Relaxed structures: Au2GeSe3

Biaxial strain was applied to Au2GeSe3 in the (100) plane. Positive strain is tensile. The atoms and the rest of the lattice relaxed, so that the only stress is the imposed one.

Au2GeSe3 (Cmc21), relaxed in r2SCAN+D3(BJ) (VASP):
{"group": "Cmc2_1", "cell": {"a": 11.766, "b": 8.233, "c": 6.353}, "sites": [["Au", "8b", 0.1361, 0.0063, 0.4169], ["Ge", "4a", 0, 0.3624, 0.0752], ["Se", "4a", 0, 0.3664, 0.6966], ["Se", "8b", 0.1693, 0.2194, 0.1586]]}

Au2GeSe3 (Cmc21), relaxed in rev-vdW-DF2 (VASP):
{"group": "Cmc2_1", "cell": {"a": 11.444, "b": 8.279, "c": 6.479}, "sites": [["Au", "8b", 0.1381, 0.0067, 0.4168], ["Ge", "4a", 0, 0.364, 0.0753], ["Se", "4a", 0, 0.3624, 0.6978], ["Se", "8b", 0.1759, 0.2176, 0.1581]]}

Au2GeSe3 (Cmc21), -1.5% biaxial strain in the (100) plane, relaxed in r2SCAN+D3(BJ) (VASP):
{"group": "Cmc2_1", "cell": {"a": 12.098, "b": 8.111, "c": 6.258}, "sites": [["Au", "8b", 0.1358, 0.0063, 0.42], ["Ge", "4a", 0, 0.3641, 0.0715], ["Se", "4a", 0, 0.3598, 0.6888], ["Se", "8b", 0.1662, 0.2256, 0.1614]]}

Au2GeSe3 (Cmc21), -1.5% biaxial strain in the (100) plane, relaxed in rev-vdW-DF2 (VASP):
{"group": "Cmc2_1", "cell": {"a": 11.744, "b": 8.154, "c": 6.381}, "sites": [["Au", "8b", 0.1368, 0.0072, 0.4208], ["Ge", "4a", 0, 0.3664, 0.07], ["Se", "4a", 0, 0.355, 0.6888], ["Se", "8b", 0.1724, 0.2238, 0.1612]]}

Au2GeSe3 (Cmc21), -0.75% biaxial strain in the (100) plane, relaxed in r2SCAN+D3(BJ) (VASP):
{"group": "Cmc2_1", "cell": {"a": 11.923, "b": 8.172, "c": 6.306}, "sites": [["Au", "8b", 0.1358, 0.0064, 0.4186], ["Ge", "4a", 0, 0.3633, 0.0731], ["Se", "4a", 0, 0.3631, 0.6925], ["Se", "8b", 0.1677, 0.2224, 0.16]]}

Au2GeSe3 (Cmc21), -0.75% biaxial strain in the (100) plane, relaxed in rev-vdW-DF2 (VASP):
{"group": "Cmc2_1", "cell": {"a": 11.586, "b": 8.216, "c": 6.43}, "sites": [["Au", "8b", 0.1374, 0.007, 0.4189], ["Ge", "4a", 0, 0.3653, 0.0725], ["Se", "4a", 0, 0.3586, 0.6931], ["Se", "8b", 0.1742, 0.2207, 0.1597]]}

Au2GeSe3 (Cmc21), +0.75% biaxial strain in the (100) plane, relaxed in r2SCAN+D3(BJ) (VASP):
{"group": "Cmc2_1", "cell": {"a": 11.624, "b": 8.296, "c": 6.401}, "sites": [["Au", "8b", 0.1367, 0.0059, 0.4146], ["Ge", "4a", 0, 0.3615, 0.0783], ["Se", "4a", 0, 0.3699, 0.7017], ["Se", "8b", 0.1708, 0.2164, 0.1569]]}

Au2GeSe3 (Cmc21), +0.75% biaxial strain in the (100) plane, relaxed in rev-vdW-DF2 (VASP):
{"group": "Cmc2_1", "cell": {"a": 11.321, "b": 8.34, "c": 6.527}, "sites": [["Au", "8b", 0.139, 0.0063, 0.4146], ["Ge", "4a", 0, 0.3625, 0.078], ["Se", "4a", 0, 0.3663, 0.7024], ["Se", "8b", 0.1775, 0.2148, 0.1566]]}

Au2GeSe3 (Cmc21), +1.5% biaxial strain in the (100) plane, relaxed in r2SCAN+D3(BJ) (VASP):
{"group": "Cmc2_1", "cell": {"a": 11.495, "b": 8.358, "c": 6.449}, "sites": [["Au", "8b", 0.1373, 0.0056, 0.4127], ["Ge", "4a", 0, 0.3604, 0.0806], ["Se", "4a", 0, 0.3734, 0.7062], ["Se", "8b", 0.1722, 0.2136, 0.1554]]}

Au2GeSe3 (Cmc21), +1.5% biaxial strain in the (100) plane, relaxed in rev-vdW-DF2 (VASP):
{"group": "Cmc2_1", "cell": {"a": 11.208, "b": 8.402, "c": 6.575}, "sites": [["Au", "8b", 0.1401, 0.0059, 0.4125], ["Ge", "4a", 0, 0.3608, 0.0806], ["Se", "4a", 0, 0.3703, 0.7072], ["Se", "8b", 0.1791, 0.2119, 0.155]]}

Au2GeSe3 (Cmc21), +1.5% biaxial strain in the (100) plane, other dimensions held, relaxed in r2SCAN+D3(BJ) (VASP):
{"group": "Cmc2_1", "cell": {"a": 11.761, "b": 8.358, "c": 6.449}, "sites": [["Au", "8b", 0.1358, 0.0055, 0.4124], ["Ge", "4a", 0, 0.36, 0.081], ["Se", "4a", 0, 0.3736, 0.7066], ["Se", "8b", 0.169, 0.2139, 0.1553]]}

Au2GeSe3 (Cmc21), +1.5% biaxial strain in the (100) plane, other dimensions held, relaxed in rev-vdW-DF2 (VASP):
{"group": "Cmc2_1", "cell": {"a": 11.455, "b": 8.402, "c": 6.575}, "sites": [["Au", "8b", 0.1386, 0.0058, 0.4122], ["Ge", "4a", 0, 0.3607, 0.081], ["Se", "4a", 0, 0.3704, 0.7077], ["Se", "8b", 0.1758, 0.2121, 0.1549]]}
